Relaxed structures: HfTiVTa2C5

Biaxial strain was applied to HfTiVTa2C5 in the (001) plane. Positive strain is tensile. Indices refer to the conventional cell of the ordered crystal (Pm). On the hexagonal axes of the simpler crystal in which Hf and Ti aren't told apart, (001) is of the type {0001}. The atoms and the rest of the lattice relaxed, so that the only stress is the imposed one.

HfTiVTa2C5 (Pm), +0.8% biaxial strain in the (001) plane, relaxed in r2SCAN:
{"group": "Pm", "cell": {"a": 5.469, "b": 3.156, "c": 12.77, "beta": 98.28}, "sites": [["C", "1a", 0.1034, 0, 0.3052], ["C", "1a", 0.3, 0, 0.8961], ["C", "1a", 0.506, 0, 0.5077], ["C", "1a", 0.6954, 0, 0.1022], ["C", "1a", 0.9068, 0, 0.6918], ["C", "1b", 0.0019, 0.5, 0.5071], ["C", "1b", 0.2073, 0.5, 0.1038], ["C", "1b", 0.382, 0.5, 0.6886], ["C", "1b", 0.6024, 0.5, 0.3056], ["C", "1b", 0.7955, 0.5, 0.8953], ["Hf", "1a", 0.5934, 0, 0.789], ["Hf", "1a", 0.9991, 0, 0.9969], ["Ta", "1a", 0.4025, 0, 0.2031], ["Ta", "1a", 0.8061, 0, 0.4079], ["Ta", "1b", 0.3037, 0.5, 0.4115], ["Ta", "1b", 0.9005, 0.5, 0.2027], ["Ti", "1b", 0.0979, 0.5, 0.7931], ["Ti", "1b", 0.4981, 0.5, 0.996], ["V", "1a", 0.1834, 0, 0.6008], ["V", "1b", 0.7145, 0.5, 0.5956]]}

HfTiVTa2C5 (Pm), +0.8% biaxial strain in the (001) plane, relaxed in PBEsol:
{"group": "Pm", "cell": {"a": 5.434, "b": 3.136, "c": 12.681, "beta": 98.28}, "sites": [["C", "1a", 0.1032, 0, 0.3053], ["C", "1a", 0.2997, 0, 0.8956], ["C", "1a", 0.5059, 0, 0.5093], ["C", "1a", 0.6947, 0, 0.1014], ["C", "1a", 0.9066, 0, 0.6919], ["C", "1b", 0.0022, 0.5, 0.5081], ["C", "1b", 0.2074, 0.5, 0.1032], ["C", "1b", 0.3831, 0.5, 0.6878], ["C", "1b", 0.6023, 0.5, 0.3058], ["C", "1b", 0.7956, 0.5, 0.895], ["Hf", "1a", 0.5935, 0, 0.789], ["Hf", "1a", 0.9992, 0, 0.9969], ["Ta", "1a", 0.4024, 0, 0.2032], ["Ta", "1a", 0.8058, 0, 0.4083], ["Ta", "1b", 0.3034, 0.5, 0.4112], ["Ta", "1b", 0.9004, 0.5, 0.2026], ["Ti", "1b", 0.0978, 0.5, 0.793], ["Ti", "1b", 0.498, 0.5, 0.996], ["V", "1a", 0.1847, 0, 0.6001], ["V", "1b", 0.7138, 0.5, 0.5966]]}

HfTiVTa2C5 (Pm), +0.8% biaxial strain in the (001) plane, relaxed in HSE06:
{"group": "Pm", "cell": {"a": 5.454, "b": 3.143, "c": 12.71, "beta": 98.32}, "sites": [["C", "1a", 0.104, 0, 0.3055], ["C", "1a", 0.3001, 0, 0.8957], ["C", "1a", 0.5072, 0, 0.5094], ["C", "1a", 0.6943, 0, 0.1019], ["C", "1a", 0.9086, 0, 0.6915], ["C", "1b", 0.0026, 0.5, 0.5081], ["C", "1b", 0.2082, 0.5, 0.1038], ["C", "1b", 0.3787, 0.5, 0.6874], ["C", "1b", 0.6027, 0.5, 0.306], ["C", "1b", 0.7947, 0.5, 0.8948], ["Hf", "1a", 0.5926, 0, 0.7874], ["Hf", "1a", 0.9988, 0, 0.9968], ["Ta", "1a", 0.4029, 0, 0.2034], ["Ta", "1a", 0.8063, 0, 0.4089], ["Ta", "1b", 0.3031, 0.5, 0.4127], ["Ta", "1b", 0.9012, 0.5, 0.203], ["Ti", "1b", 0.0979, 0.5, 0.793], ["Ti", "1b", 0.4981, 0.5, 0.9954], ["V", "1a", 0.1798, 0, 0.6003], ["V", "1b", 0.7181, 0.5, 0.5949]]}

HfTiVTa2C5 (Pm), +1.6% biaxial strain in the (001) plane, relaxed in r2SCAN:
{"group": "Pm", "cell": {"a": 5.513, "b": 3.181, "c": 12.713, "beta": 98.42}, "sites": [["C", "1a", 0.1039, 0, 0.3052], ["C", "1a", 0.3, 0, 0.8962], ["C", "1a", 0.5066, 0, 0.5074], ["C", "1a", 0.6957, 0, 0.1027], ["C", "1a", 0.9068, 0, 0.6919], ["C", "1b", 0.0021, 0.5, 0.5068], ["C", "1b", 0.2072, 0.5, 0.104], ["C", "1b", 0.381, 0.5, 0.6887], ["C", "1b", 0.6025, 0.5, 0.3055], ["C", "1b", 0.7949, 0.5, 0.8954], ["Hf", "1a", 0.5926, 0, 0.7884], ["Hf", "1a", 0.9988, 0, 0.9967], ["Ta", "1a", 0.4029, 0, 0.2031], ["Ta", "1a", 0.8067, 0, 0.4081], ["Ta", "1b", 0.3039, 0.5, 0.4122], ["Ta", "1b", 0.9008, 0.5, 0.2029], ["Ti", "1b", 0.0978, 0.5, 0.7929], ["Ti", "1b", 0.4978, 0.5, 0.9957], ["V", "1a", 0.1809, 0, 0.6009], ["V", "1b", 0.7169, 0.5, 0.5952]]}

HfTiVTa2C5 (Pm), +1.6% biaxial strain in the (001) plane, relaxed in PBEsol:
{"group": "Pm", "cell": {"a": 5.477, "b": 3.161, "c": 12.616, "beta": 98.42}, "sites": [["C", "1a", 0.1037, 0, 0.3053], ["C", "1a", 0.2998, 0, 0.8957], ["C", "1a", 0.5063, 0, 0.5092], ["C", "1a", 0.695, 0, 0.1018], ["C", "1a", 0.9066, 0, 0.692], ["C", "1b", 0.0024, 0.5, 0.5079], ["C", "1b", 0.2073, 0.5, 0.1034], ["C", "1b", 0.3824, 0.5, 0.6877], ["C", "1b", 0.6023, 0.5, 0.3058], ["C", "1b", 0.795, 0.5, 0.895], ["Hf", "1a", 0.5928, 0, 0.7884], ["Hf", "1a", 0.9989, 0, 0.9966], ["Ta", "1a", 0.4027, 0, 0.2031], ["Ta", "1a", 0.8064, 0, 0.4085], ["Ta", "1b", 0.3036, 0.5, 0.4118], ["Ta", "1b", 0.9007, 0.5, 0.2028], ["Ti", "1b", 0.0977, 0.5, 0.7928], ["Ti", "1b", 0.4978, 0.5, 0.9957], ["V", "1a", 0.1823, 0, 0.6002], ["V", "1b", 0.7164, 0.5, 0.5964]]}

HfTiVTa2C5 (Pm), +1.6% biaxial strain in the (001) plane, relaxed in HSE06:
{"group": "Pm", "cell": {"a": 5.498, "b": 3.168, "c": 12.653, "beta": 98.48}, "sites": [["C", "1a", 0.1046, 0, 0.3055], ["C", "1a", 0.3003, 0, 0.8958], ["C", "1a", 0.5077, 0, 0.5092], ["C", "1a", 0.6947, 0, 0.1023], ["C", "1a", 0.9085, 0, 0.6917], ["C", "1b", 0.0031, 0.5, 0.5078], ["C", "1b", 0.2081, 0.5, 0.104], ["C", "1b", 0.3776, 0.5, 0.6875], ["C", "1b", 0.6027, 0.5, 0.306], ["C", "1b", 0.7939, 0.5, 0.8949], ["Hf", "1a", 0.5916, 0, 0.7867], ["Hf", "1a", 0.9984, 0, 0.9965], ["Ta", "1a", 0.4036, 0, 0.2034], ["Ta", "1a", 0.8067, 0, 0.4091], ["Ta", "1b", 0.3032, 0.5, 0.4133], ["Ta", "1b", 0.9018, 0.5, 0.2034], ["Ti", "1b", 0.0979, 0.5, 0.7928], ["Ti", "1b", 0.4979, 0.5, 0.995], ["V", "1a", 0.1766, 0, 0.6004], ["V", "1b", 0.7211, 0.5, 0.5946]]}

HfTiVTa2C5 (Pm), +2.4% biaxial strain in the (001) plane, relaxed in r2SCAN:
{"group": "Pm", "cell": {"a": 5.556, "b": 3.206, "c": 12.656, "beta": 98.57}, "sites": [["C", "1a", 0.1044, 0, 0.3052], ["C", "1a", 0.3001, 0, 0.8963], ["C", "1a", 0.5072, 0, 0.5072], ["C", "1a", 0.696, 0, 0.103], ["C", "1a", 0.9067, 0, 0.692], ["C", "1b", 0.0025, 0.5, 0.5066], ["C", "1b", 0.2072, 0.5, 0.1043], ["C", "1b", 0.3799, 0.5, 0.6888], ["C", "1b", 0.6026, 0.5, 0.3054], ["C", "1b", 0.7943, 0.5, 0.8955], ["Hf", "1a", 0.5917, 0, 0.7879], ["Hf", "1a", 0.9985, 0, 0.9964], ["Ta", "1a", 0.4034, 0, 0.2032], ["Ta", "1a", 0.8073, 0, 0.4081], ["Ta", "1b", 0.3041, 0.5, 0.4128], ["Ta", "1b", 0.9012, 0.5, 0.2032], ["Ti", "1b", 0.0976, 0.5, 0.7928], ["Ti", "1b", 0.4976, 0.5, 0.9954], ["V", "1a", 0.1784, 0, 0.6011], ["V", "1b", 0.7194, 0.5, 0.5949]]}

HfTiVTa2C5 (Pm), +2.4% biaxial strain in the (001) plane, relaxed in PBEsol:
{"group": "Pm", "cell": {"a": 5.52, "b": 3.186, "c": 12.552, "beta": 98.56}, "sites": [["C", "1a", 0.1041, 0, 0.3053], ["C", "1a", 0.2999, 0, 0.8958], ["C", "1a", 0.5069, 0, 0.5091], ["C", "1a", 0.6952, 0, 0.1021], ["C", "1a", 0.9066, 0, 0.6922], ["C", "1b", 0.0026, 0.5, 0.5076], ["C", "1b", 0.2073, 0.5, 0.1036], ["C", "1b", 0.3816, 0.5, 0.6877], ["C", "1b", 0.6023, 0.5, 0.3057], ["C", "1b", 0.7944, 0.5, 0.8951], ["Hf", "1a", 0.592, 0, 0.7879], ["Hf", "1a", 0.9986, 0, 0.9964], ["Ta", "1a", 0.403, 0, 0.2032], ["Ta", "1a", 0.8069, 0, 0.4084], ["Ta", "1b", 0.3038, 0.5, 0.4125], ["Ta", "1b", 0.9009, 0.5, 0.2029], ["Ti", "1b", 0.0976, 0.5, 0.7927], ["Ti", "1b", 0.4975, 0.5, 0.9954], ["V", "1a", 0.1799, 0, 0.6004], ["V", "1b", 0.719, 0.5, 0.5961]]}

HfTiVTa2C5 (Pm), +2.4% biaxial strain in the (001) plane, relaxed in HSE06:
{"group": "Pm", "cell": {"a": 5.541, "b": 3.193, "c": 12.598, "beta": 98.63}, "sites": [["C", "1a", 0.105, 0, 0.3056], ["C", "1a", 0.3004, 0, 0.896], ["C", "1a", 0.5081, 0, 0.509], ["C", "1a", 0.6951, 0, 0.1027], ["C", "1a", 0.9084, 0, 0.6919], ["C", "1b", 0.0035, 0.5, 0.5075], ["C", "1b", 0.2081, 0.5, 0.1043], ["C", "1b", 0.3764, 0.5, 0.6876], ["C", "1b", 0.6029, 0.5, 0.3059], ["C", "1b", 0.7932, 0.5, 0.8951], ["Hf", "1a", 0.5908, 0, 0.786], ["Hf", "1a", 0.9981, 0, 0.9963], ["Ta", "1a", 0.4045, 0, 0.2034], ["Ta", "1a", 0.8069, 0, 0.4093], ["Ta", "1b", 0.3032, 0.5, 0.4139], ["Ta", "1b", 0.9025, 0.5, 0.2038], ["Ti", "1b", 0.0979, 0.5, 0.7925], ["Ti", "1b", 0.4978, 0.5, 0.9946], ["V", "1a", 0.174, 0, 0.6005], ["V", "1b", 0.7231, 0.5, 0.5942]]}

HfTiVTa2C5 (Pm), +2.4% biaxial strain in the (001) plane, other dimensions held, relaxed in r2SCAN:
{"group": "Pm", "cell": {"a": 5.556, "b": 3.206, "c": 12.834, "beta": 98.33}, "sites": [["C", "1a", 0.1042, 0, 0.3051], ["C", "1a", 0.3, 0, 0.8965], ["C", "1a", 0.5069, 0, 0.5064], ["C", "1a", 0.6964, 0, 0.1034], ["C", "1a", 0.9066, 0, 0.6916], ["C", "1b", 0.002, 0.5, 0.5062], ["C", "1b", 0.2072, 0.5, 0.1045], ["C", "1b", 0.3799, 0.5, 0.6892], ["C", "1b", 0.6028, 0.5, 0.3054], ["C", "1b", 0.7948, 0.5, 0.8957], ["Hf", "1a", 0.5922, 0, 0.7884], ["Hf", "1a", 0.9988, 0, 0.9969], ["Ta", "1a", 0.4031, 0, 0.2033], ["Ta", "1a", 0.8072, 0, 0.4076], ["Ta", "1b", 0.3042, 0.5, 0.4123], ["Ta", "1b", 0.901, 0.5, 0.2031], ["Ti", "1b", 0.0976, 0.5, 0.793], ["Ti", "1b", 0.4979, 0.5, 0.9958], ["V", "1a", 0.1791, 0, 0.6012], ["V", "1b", 0.7182, 0.5, 0.5944]]}

HfTiVTa2C5 (Pm), +2.4% biaxial strain in the (001) plane, other dimensions held, relaxed in PBEsol:
{"group": "Pm", "cell": {"a": 5.52, "b": 3.186, "c": 12.751, "beta": 98.33}, "sites": [["C", "1a", 0.1039, 0, 0.3053], ["C", "1a", 0.2998, 0, 0.896], ["C", "1a", 0.5065, 0, 0.5081], ["C", "1a", 0.6957, 0, 0.1025], ["C", "1a", 0.9064, 0, 0.6917], ["C", "1b", 0.0021, 0.5, 0.5072], ["C", "1b", 0.2073, 0.5, 0.1039], ["C", "1b", 0.3816, 0.5, 0.6881], ["C", "1b", 0.6025, 0.5, 0.3057], ["C", "1b", 0.795, 0.5, 0.8952], ["Hf", "1a", 0.5925, 0, 0.7885], ["Hf", "1a", 0.999, 0, 0.9969], ["Ta", "1a", 0.4029, 0, 0.2033], ["Ta", "1a", 0.8068, 0, 0.408], ["Ta", "1b", 0.3038, 0.5, 0.4118], ["Ta", "1b", 0.9009, 0.5, 0.203], ["Ti", "1b", 0.0975, 0.5, 0.7929], ["Ti", "1b", 0.4979, 0.5, 0.996], ["V", "1a", 0.1809, 0, 0.6004], ["V", "1b", 0.7172, 0.5, 0.5955]]}

HfTiVTa2C5 (Pm), +2.4% biaxial strain in the (001) plane, other dimensions held, relaxed in HSE06:
{"group": "Pm", "cell": {"a": 5.541, "b": 3.193, "c": 12.773, "beta": 98.37}, "sites": [["C", "1a", 0.1049, 0, 0.3055], ["C", "1a", 0.3003, 0, 0.8961], ["C", "1a", 0.508, 0, 0.5081], ["C", "1a", 0.6955, 0, 0.103], ["C", "1a", 0.9083, 0, 0.6914], ["C", "1b", 0.0031, 0.5, 0.5072], ["C", "1b", 0.2082, 0.5, 0.1045], ["C", "1b", 0.3761, 0.5, 0.688], ["C", "1b", 0.6031, 0.5, 0.3058], ["C", "1b", 0.7937, 0.5, 0.8952], ["Hf", "1a", 0.5912, 0, 0.7867], ["Hf", "1a", 0.9984, 0, 0.9967], ["Ta", "1a", 0.4041, 0, 0.2035], ["Ta", "1a", 0.807, 0, 0.4088], ["Ta", "1b", 0.3033, 0.5, 0.4135], ["Ta", "1b", 0.9024, 0.5, 0.2037], ["Ti", "1b", 0.0978, 0.5, 0.7928], ["Ti", "1b", 0.498, 0.5, 0.9951], ["V", "1a", 0.1746, 0, 0.6007], ["V", "1b", 0.7221, 0.5, 0.5936]]}
